Relaxed structures: Mg3ZnSn2O8

A uniaxial stress strained Mg3ZnSn2O8 along [0001]. Positive strain is tensile. Indices refer to the conventional cell of the ordered crystal (R-3m). On the cubic axes of the simpler crystal in which Mg and Zn aren't told apart, [0001] is of the type <111>. The atoms and the rest of the lattice relaxed, so that the only stress is the imposed one.

Mg3ZnSn2O8 (R-3m), -0.8% uniaxial strain along [0001], relaxed in PBEsol (VASP):
{"group": "R-3m", "cell": {"a": 6.105, "c": 14.717}, "sites": [["Mg", "9e", 0, 0.5, 0], ["O", "6c", 0, 0, 0.2585], ["O", "18h", 0.0191, 0.5096, 0.2537], ["Sn", "6c", 0, 0, 0.1247], ["Zn", "3b", 0, 0, 0.5]]}

Mg3ZnSn2O8 (R-3m), +0.8% uniaxial strain along [0001], relaxed in PBEsol (VASP):
{"group": "R-3m", "cell": {"a": 6.08, "c": 14.954}, "sites": [["Mg", "9e", 0, 0.5, 0], ["O", "6c", 0, 0, 0.2579], ["O", "18h", 0.0194, 0.5097, 0.2536], ["Sn", "6c", 0, 0, 0.1256], ["Zn", "3b", 0, 0, 0.5]]}

Mg3ZnSn2O8 (R-3m), +1.6% uniaxial strain along [0001], relaxed in PBEsol (VASP):
{"group": "R-3m", "cell": {"a": 6.068, "c": 15.073}, "sites": [["Mg", "9e", 0, 0.5, 0], ["O", "6c", 0, 0, 0.2576], ["O", "18h", 0.0195, 0.5098, 0.2535], ["Sn", "6c", 0, 0, 0.126], ["Zn", "3b", 0, 0, 0.5]]}

Mg3ZnSn2O8 (R-3m), +1.6% uniaxial strain along [0001], other dimensions held, relaxed in PBEsol (VASP):
{"group": "R-3m", "cell": {"a": 6.093, "c": 15.073}, "sites": [["Mg", "9e", 0, 0.5, 0], ["O", "6c", 0, 0, 0.2576], ["O", "18h", 0.0192, 0.5096, 0.2535], ["Sn", "6c", 0, 0, 0.1259], ["Zn", "3b", 0, 0, 0.5]]}
